Relaxed structures: Si2CGe

One point defect at a time was put into Si2CGe: C vacancy; Ge vacancy; C-on-Ge antisite. The perfect cell has 32 atoms. Its lattice was held, and the atoms relaxed.

A neutral C vacancy in Si2CGe (P-4m2), 32-atom cell, relaxed in PBE (GPAW):
{"group": "I-42m", "cell": {"a": 9.778, "c": 10.306}, "sites": [["C", "2b", 0, 0, 0.5], ["C", "4c", 0, 0.5, 0], ["C", "8i", 0.2427, 0.2427, 0.4976], ["Ge", "16j", 0.0054, 0.2443, 0.2413], ["Si", "8i", 0.1223, 0.1223, 0.6003], ["Si", "8i", 0.1236, 0.1236, 0.0677], ["Si", "16j", 0.1227, 0.3722, 0.4013]]}

A neutral Ge vacancy in Si2CGe (P-4m2), 32-atom cell, relaxed in PBE (GPAW):
{"group": "I-42m", "cell": {"a": 9.778, "c": 10.306}, "sites": [["C", "16j", 0.0029, 0.2487, 0.2432], ["Ge", "2a", 0, 0, 0], ["Ge", "4c", 0, 0.5, 0], ["Ge", "8i", 0.2238, 0.2238, 0.5022], ["Si", "8i", 0.0929, 0.0929, 0.6632], ["Si", "8i", 0.1359, 0.1359, 0.1411], ["Si", "16j", 0.1243, 0.3719, 0.3477]]}

A neutral C-on-Ge antisite in Si2CGe (P-4m2), 32-atom cell, relaxed in PBE (GPAW):
{"group": "I-42m", "cell": {"a": 9.778, "c": 10.306}, "sites": [["C", "2b", 0, 0, 0.5], ["C", "16j", 0.0025, 0.2438, 0.2591], ["Ge", "2a", 0, 0, 0], ["Ge", "4c", 0, 0.5, 0], ["Ge", "8i", 0.2499, 0.2499, 0.5015], ["Si", "8i", 0.1088, 0.1088, 0.6257], ["Si", "8i", 0.125, 0.125, 0.1555], ["Si", "16j", 0.1238, 0.3691, 0.8441]]}
